Relaxed structures: CoAu2Cu

Shear strain was applied to CoAu2Cu between [100] and [010]. The strain is the decrease of the right angle between them, in hundredths of a radian. Indices refer to the conventional cell of the ordered crystal (C2/m). On the hexagonal axes of the simpler crystal in which Co and Cu aren't told apart, [010] is of the type <11-20>. Only the atoms relaxed in the strained cells.

CoAu2Cu (C2/m), +2.25% shear strain between [100] and [010], spin-polarized, relaxed in PBEsol (GPAW):
{"group": "P-1", "cell": {"a": 2.757, "b": 4.522, "c": 4.928, "alpha": 99.46, "beta": 90.22, "gamma": 106.45}, "sites": [["Au", "2i", 0.2475, 0.4968, 0.2483], ["Co", "1d", 0.5, 0, 0], ["Cu", "1b", 0, 0, 0.5]]}

CoAu2Cu (C2/m), +4.5% shear strain between [100] and [010], spin-polarized, relaxed in PBEsol (GPAW):
{"group": "P-1", "cell": {"a": 2.757, "b": 4.494, "c": 4.928, "alpha": 99.45, "beta": 90.44, "gamma": 105.27}, "sites": [["Au", "2i", 0.2467, 0.4969, 0.2484], ["Co", "1d", 0.5, 0, 0], ["Cu", "1b", 0, 0, 0.5]]}

CoAu2Cu (C2/m), +6.75% shear strain between [100] and [010], spin-polarized, relaxed in PBEsol (GPAW):
{"group": "P-1", "cell": {"a": 2.758, "b": 4.465, "c": 4.928, "alpha": 99.45, "beta": 90.67, "gamma": 104.08}, "sites": [["Au", "2i", 0.2459, 0.497, 0.2484], ["Co", "1d", 0.5, 0, 0], ["Cu", "1b", 0, 0, 0.5]]}
